Relaxed structures: HfC

One point defect at a time was put into HfC: H interstitial; N interstitial. The perfect cell has 32 atoms. Its lattice was held, and the atoms relaxed.

A neutral H interstitial in HfC (Fm-3m), 32-atom cell, relaxed in PBE (VASP):
{"group": "R3m", "cell": {"a": 13.144, "c": 8.049}, "sites": [["C", "3a", 0, 0, 0.0035], ["C", "9b", 0.0009, 0.5004, 0.998], ["C", "9b", 0.0832, 0.1663, 0.6656], ["C", "9b", 0.1664, 0.0832, 0.3304], ["C", "18c", 0.0829, 0.4161, 0.6644], ["H", "3a", 0, 0, 0.8608], ["Hf", "3a", 0, 0, 0.4988], ["Hf", "9b", 0.0005, 0.5002, 0.4982], ["Hf", "9b", 0.084, 0.1679, 0.165], ["Hf", "9b", 0.1739, 0.087, 0.8295], ["Hf", "18c", 0.084, 0.4168, 0.1644]]}

A neutral N interstitial in HfC (Fm-3m), 32-atom cell, relaxed in PBE (VASP):
{"group": "R3m", "cell": {"a": 13.144, "c": 8.049}, "sites": [["C", "3a", 0, 0, 0.0107], ["C", "9b", 0.002, 0.501, 0.9954], ["C", "9b", 0.0882, 0.1764, 0.6595], ["C", "9b", 0.165, 0.0825, 0.334], ["C", "18c", 0, 0.2502, 0.9992], ["Hf", "3a", 0, 0, 0.5043], ["Hf", "9b", 0.0002, 0.5001, 0.5002], ["Hf", "9b", 0.0846, 0.1692, 0.1716], ["Hf", "9b", 0.18, 0.09, 0.8331], ["Hf", "18c", 0.0847, 0.4165, 0.168], ["N", "3a", 0, 0, 0.8417]]}
